Crystal record: KV4O9 (Pmn21)

The starting structure is that of KTi3NbO9 (Pmn21), with Ti replaced by V, and Nb replaced by V.

VASP relaxed the atoms and the lattice in PBE+U, with PBE PAW potentials (O, K_sv, V_pv), a 520 eV cutoff, Gaussian smearing of 0.05 eV, U = 3.25 eV on V d and 6×4×2 k-points along the computed cell's own vectors. r2SCAN was run once at that geometry, with no U, from the same starting spins. The spins are collinear and spin–orbit coupling is left out, so no moment has an orbital part. An atom's moment is the part within a sphere round it, so the atoms' moments needn't add up to the cell's. In a test, such moments on V to Ni lay typically 0.2 to 0.4 μB from measured ordered moments. In a test, a search of spin orders like the one below ended with antiparallel spins for three in four known antiferromagnets, and with parallel ones for seven in eight ferromagnets.

Computing times, on virtual CPUs of a shared server
Method | k-points | Work | Runs | Total CPU time
PBE+U (VASP) | 6×4×2 | 1 cell of 28 atoms, relaxed | 5 | 5.7 h
r2SCAN (VASP) | 6×4×2 | 1 cell of 28 atoms, fixed geometry | 1 | 2.5 h
A total includes any relaxation, mostly from another method's geometry, and further runs for band edges, spin states, other properties or references, whose cells and meshes can differ.

The PBE+U formation energy is against the pure elements, each relaxed by the same method but with no U on V. It includes the fitted corrections of Wang et al. (2021) that the Materials Project uses: −0.687 eV for each O and −1.700 eV for each V. In a test on known compounds, such values lay typically 0.05 eV per atom from measured enthalpies, and over 0.18 in one case of ten. It doesn't show whether the crystal is stable against other compounds.

The crystal is orthorhombic (Pmn21). Its 28-atom cell in POSCAR format:
KV4O9
1.0
3.8204 0 0
0 6.3673 0
0 0 14.5546
O K V
18 2 8
Direct
0 0.6533 0.992
0 0.6534 0.5114
0.5 0.3466 0.0114
0.5 0.3467 0.492
0 0.8218 0.2457
0.5 0.1782 0.7457
0 0.0524 0.4058
0 0.0662 0.0863
0.5 0.9338 0.5863
0.5 0.9476 0.9058
0 0.461 0.3495
0 0.4542 0.1438
0.5 0.5458 0.6438
0.5 0.539 0.8495
0 0.2486 0.907
0 0.2334 0.5952
0.5 0.7666 0.0952
0.5 0.7514 0.407
0.5 0.2075 0.2551
0 0.7925 0.7551
0 0.2845 0.4641
0 0.3099 0.04
0.5 0.6901 0.54
0.5 0.7155 0.9641
0 0.7615 0.1287
0.5 0.2385 0.6287
0 0.7289 0.3754
0.5 0.2711 0.8754

Spin moments in μB, in the same order of atoms:
PBE+U: −0.01 −0.02 −0.02 −0.01 −0.09 −0.09 −0.09 −0.04 −0.04 −0.09 −0.08 −0.06 −0.06 −0.08 −0.02 0.00 0.00 −0.02 0.00 0.00 1.05 0.17 0.17 1.05 1.05 1.05 1.05 1.05
r2SCAN: 0.00 −0.01 −0.01 0.00 −0.13 −0.13 −0.10 −0.06 −0.06 −0.10 −0.11 −0.09 −0.09 −0.11 −0.02 0.00 0.00 −0.02 0.00 0.00 0.97 0.35 0.35 0.97 1.03 1.03 1.04 1.04

Net spin moment of the 28-atom cell: PBE+U gives 6.00 μB, r2SCAN gives 6.00 μB
Formation energy: PBE+U gives −2.434 eV/atom
Volume: PBE+U gives 12.64 Å³ per atom

In PBE+U the state given has parallel spins, and a gap at the computed k-points. Its spins started with sizes of 3 μB on V. The crystal was first relaxed from a start with parallel spins, and two other patterns of signs were then tried at that geometry. The first state is the one given. The nearest other had antiparallel spins that cancel, and lay 7 meV per atom of V above it. So small a difference leaves the true order open. The relaxation kept the symmetry of the atoms and their starting spins. Any distortions of under 0.02 Å were then averaged out.